Computed properties of VSi2C3 (Cmc21)

This crystal was built from MoSi2C3 (Cmc21; itself made from SiC by substitution) by replacing Mo by V.

We optimised the atoms and lattice with plane-wave r2SCAN in VASP, keeping the symmetry. For comparison we relaxed it with PBEsol (VASP) and the machine-learned potential PET-OMat-S.

Computing times, on virtual CPUs of a shared Intel Xeon server
Method | k-points | One run
r2SCAN (VASP) | 9×6×9 | not given
r2SCAN (GPAW) | 9×6×9 | 18 min on 8 CPUs
PBEsol (VASP) | 9×6×9 | not given
TM (VASP) | 9×6×9 | not given
HSE06 (VASP) | 5×3×5 | not given
PET-OMat-S | n/a | under 1 s on 1 CPU
PBEsol+DMFT (w2dynamics) | 12×8×12 | not given
One run is the wall time to compute the 12-atom cell from scratch, at fixed geometry with those k-points, plus any analysis of its bands, orbitals and charges, which differs between methods. DMFT's k-points and times are for primitive cells, which can have fewer atoms, and one run covers its bands and all the iterations of its loop.

r2SCAN tends to overstate a metal's moments. The formation energy's elemental references include diamond-cubic C. Bulk VSi2C3 was computed with parallel spins. At its relaxed geometry under PBEsol, one antiparallel start ends about 25 meV per magnetic atom higher, and no other order was tried. That test may not hold for r2SCAN, which finds much larger moments.

Property | Method and value
Formation energy (eV/atom) | r2SCAN gives −0.111, PBEsol gives 0.018, PET-OMat-S gives 0.000
Spin moment per atom (μB) | r2SCAN gives 0.17, PBEsol gives 0.14
Volume per atom (Å³) | r2SCAN gives 10.84, PBEsol gives 10.72, PET-OMat-S gives 10.93
Bulk modulus (GPa) | PET-OMat-S gives 189

It has no band gap in r2SCAN, and the states at the Fermi level are mainly V d. Dynamical mean-field theory (PBEsol+DMFT in w2dynamics; U = 4.9 eV and J = 0.64 eV on V d) describes the paramagnet at 600 K. Such results depend on U and J. The paramagnet is a Fermi liquid. It has a mass enhancement of 1.4 and no large unscreened d moment.

At 0 K, PET-OMat-S finds no imaginary vibration in a supercell of 48 atoms.

{"space_group": "Cmc21 (No. 36)", "abc_angstrom": [3.115, 16.635, 5.019], "angles": [90, 90, 90], "sites": [["C", "4a", 0, 0.119, 0.8713], ["C", "4a", 0, 0.5609, 0.3834], ["C", "4a", 0, 0.2224, 0.3801], ["Si", "4a", 0, 0.1145, 0.4968], ["Si", "4a", 0, 0.2244, 0.0042], ["V", "4a", 0, 0.4444, 0.4892]]}